Relaxed structures: KScCd2F8

A uniaxial stress strained KScCd2F8 along [010]. Positive strain is tensile. Indices refer to the conventional cell of the ordered crystal (Cm). The atoms and the rest of the lattice relaxed, so that the only stress is the imposed one.

KScCd2F8 (Cm), relaxed in PBE (Quantum ESPRESSO):
{"group": "Cm", "cell": {"a": 17.417, "b": 4.127, "c": 6.587, "beta": 99.05}, "sites": [["Cd", "2a", 0.0712, 0, 0.213], ["Cd", "2a", 0.4255, 0.5, 0.6694], ["F", "2a", 0.0126, 0, 0.4775], ["F", "2a", 0.1169, 0.5, 0.358], ["F", "2a", 0.1728, 0, 0.0814], ["F", "2a", 0.2131, 0, 0.5217], ["F", "2a", 0.2804, 0.5, 0.7831], ["F", "2a", 0.3134, 0.5, 0.3556], ["F", "2a", 0.3889, 0, 0.6803], ["F", "2a", 0.4594, 0.5, 0.0082], ["K", "2a", 0.3195, 0, 0.0469], ["Sc", "2a", 0.2263, 0.5, 0.504]]}

KScCd2F8 (Cm), -1.5% uniaxial strain along [010], relaxed in PBE (Quantum ESPRESSO):
{"group": "Cm", "cell": {"a": 17.757, "b": 4.062, "c": 6.618, "beta": 99.68}, "sites": [["Cd", "2a", 0.0725, 0, 0.2138], ["Cd", "2a", 0.4248, 0.5, 0.6594], ["F", "2a", 0.0043, 0, 0.4534], ["F", "2a", 0.1168, 0.5, 0.3675], ["F", "2a", 0.179, 0, 0.1146], ["F", "2a", 0.2114, 0, 0.5376], ["F", "2a", 0.2805, 0.5, 0.7815], ["F", "2a", 0.3123, 0.5, 0.3551], ["F", "2a", 0.3854, 0, 0.6772], ["F", "2a", 0.4673, 0.5, 0.9923], ["K", "2a", 0.3188, 0, 0.0445], ["Sc", "2a", 0.2268, 0.5, 0.502]]}

KScCd2F8 (Cm), -0.75% uniaxial strain along [010], relaxed in PBE (Quantum ESPRESSO):
{"group": "Cm", "cell": {"a": 17.582, "b": 4.093, "c": 6.603, "beta": 99.4}, "sites": [["Cd", "2a", 0.0716, 0, 0.2134], ["Cd", "2a", 0.4252, 0.5, 0.6649], ["F", "2a", 0.0092, 0, 0.4679], ["F", "2a", 0.1169, 0.5, 0.3624], ["F", "2a", 0.1757, 0, 0.0971], ["F", "2a", 0.2124, 0, 0.5286], ["F", "2a", 0.2804, 0.5, 0.782], ["F", "2a", 0.313, 0.5, 0.355], ["F", "2a", 0.3871, 0, 0.6784], ["F", "2a", 0.4627, 0.5, 0.0015], ["K", "2a", 0.3192, 0, 0.0452], ["Sc", "2a", 0.2267, 0.5, 0.5025]]}

KScCd2F8 (Cm), +0.75% uniaxial strain along [010], relaxed in PBE (Quantum ESPRESSO):
{"group": "Cm", "cell": {"a": 17.346, "b": 4.155, "c": 6.574, "beta": 98.93}, "sites": [["Cd", "2a", 0.0711, 0, 0.2131], ["Cd", "2a", 0.4252, 0.5, 0.6705], ["F", "2a", 0.0136, 0, 0.4803], ["F", "2a", 0.1166, 0.5, 0.3561], ["F", "2a", 0.1722, 0, 0.0774], ["F", "2a", 0.2133, 0, 0.5199], ["F", "2a", 0.2805, 0.5, 0.7833], ["F", "2a", 0.3133, 0.5, 0.3558], ["F", "2a", 0.3901, 0, 0.681], ["F", "2a", 0.4585, 0.5, 0.01], ["K", "2a", 0.3198, 0, 0.0471], ["Sc", "2a", 0.2259, 0.5, 0.5044]]}

KScCd2F8 (Cm), +1.5% uniaxial strain along [010], relaxed in PBE (Quantum ESPRESSO) (doubtful):
{"group": "Cm", "cell": {"a": 17.242, "b": 4.186, "c": 6.56, "beta": 98.75}, "sites": [["Cd", "2a", 0.0709, 0, 0.213], ["Cd", "2a", 0.425, 0.5, 0.6725], ["F", "2a", 0.0153, 0, 0.485], ["F", "2a", 0.1163, 0.5, 0.3531], ["F", "2a", 0.1711, 0, 0.0705], ["F", "2a", 0.2134, 0, 0.5169], ["F", "2a", 0.2806, 0.5, 0.7834], ["F", "2a", 0.3134, 0.5, 0.3563], ["F", "2a", 0.3916, 0, 0.6825], ["F", "2a", 0.4569, 0.5, 0.0133], ["K", "2a", 0.3202, 0, 0.0476], ["Sc", "2a", 0.2254, 0.5, 0.5048]]}

KScCd2F8 (Cm), +1.5% uniaxial strain along [010], other dimensions held, relaxed in PBE (Quantum ESPRESSO):
{"group": "Cm", "cell": {"a": 17.457, "b": 4.186, "c": 6.587, "beta": 99.14}, "sites": [["Cd", "2a", 0.0711, 0, 0.2158], ["Cd", "2a", 0.425, 0.5, 0.6705], ["F", "2a", 0.0122, 0, 0.4786], ["F", "2a", 0.1168, 0.5, 0.3581], ["F", "2a", 0.1719, 0, 0.0816], ["F", "2a", 0.2141, 0, 0.5202], ["F", "2a", 0.2809, 0.5, 0.7815], ["F", "2a", 0.3126, 0.5, 0.3549], ["F", "2a", 0.3913, 0, 0.6814], ["F", "2a", 0.4597, 0.5, 0.0088], ["K", "2a", 0.3183, 0, 0.0446], ["Sc", "2a", 0.226, 0.5, 0.5029]]}
